Computed properties of LiKPb2Cl6 (R3)

LiKPb2Cl6 was built from LiAgPb2Cl6 (R3) by replacing Ag by K.

Structure relaxed by PBEsol in the program VASP. Also run on that structure: the hybrid HSE06 (VASP) and MS1 (VASP). Relaxed separately: the machine-learned potential SevenNet-l3i5.

Computing times, on virtual CPUs of a shared Intel Xeon server
Method | k-points | One run
PBEsol (VASP) | 5×5×5 | 4 min on 1 CPU
MS1 (VASP) | 5×5×5 | 9.5 min on 4 CPUs
HSE06 (VASP) | 3×3×3 | 4.3 min on 16 CPUs
SevenNet-l3i5 | n/a | under 1 s on 1 CPU
One run is the wall time to compute the 10-atom cell from scratch, at fixed geometry with those k-points, plus any analysis of its bands, orbitals and charges, which differs between methods.

Spin-orbit coupling is left out of the properties listed below, though the crystal holds Pb. Optical values are for the mean permittivity over polarisations, from direct transitions, broadened by 0.1 eV or more, and lack excitons, local fields and phonons. They have a k-mesh of their own (8×8×8), which can leave them a few per cent off. For HSE06 they come from the transitions of PBEsol, all moved by the difference between the direct gaps, which can jump by a few tenths of an eV where that gap changes its k-point or its bands. The onset of absorption is not the band gap. In tests on known crystals, it was typically 23% too low in PBEsol and 8% too low in r2SCAN, but 9% too high with the hybrid HSE06. In tests on transparent crystals, the index at 589 nm was typically 11% too high in PBEsol and 6% too high in r2SCAN, and 3 or 4% off with the hybrid HSE06. In tests on known crystals, the index and extinction at 193 nm were typically 0.1 off, and at times 0.6. A method whose gap is too narrow can find absorption in a crystal that is really transparent at that wavelength. MS1 is a meta-GGA “made simple”, with one fitted parameter. MS1 typically makes a semiconductor's gap 0.6 eV too narrow.

data_LiKPb2Cl6
_symmetry_space_group_name_H-M 'R3'
_symmetry_Int_Tables_number 146
_cell_length_a 7.219
_cell_length_b 7.219
_cell_length_c 19.044
_cell_angle_alpha 90
_cell_angle_beta 90
_cell_angle_gamma 120
loop_
_atom_site_label
_atom_site_fract_x
_atom_site_fract_y
_atom_site_fract_z
Li1 0 0 0.0057
Cl1 0.3642 0.0018 0.2689
Cl2 0.2876 0.2639 0.0957
K1 0 0 0.4891
Pb1 0 0 0.2031
Pb2 0 0 0.6925

K has 6 Cl at 2.99 to 3.16 Å; Li has 6 Cl at 2.63 to 2.66 Å; Pb has 6 Cl at 2.85 to 2.91 Å.

At 0 K, SevenNet-l3i5 finds no imaginary vibration in a supercell of 80 atoms.

Property | Method and value
Band gap (eV) | PBEsol gives 3.36, HSE06 gives 4.34, MS1 gives 3.75
Formation energy (eV/atom) | PBEsol gives −1.453, SevenNet-l3i5 gives −1.474
Volume per atom (Å³) | PBEsol gives 28.65, SevenNet-l3i5 gives 30.56
Onset of strong absorption (10 per μm), in eV | PBEsol gives 3.67, HSE06 gives 4.62
Reflectance at 589 nm (%) | PBEsol gives 13.4, HSE06 gives 11.1
Refractive index at 589 nm | PBEsol gives 2.15, HSE06 gives 2.00
Extinction coefficient at 193 nm | PBEsol gives 0.94, HSE06 gives 1.46

In PBEsol the gap is indirect; the valence edge is mainly Cl p and Pb s; the conduction edge is mainly Pb p.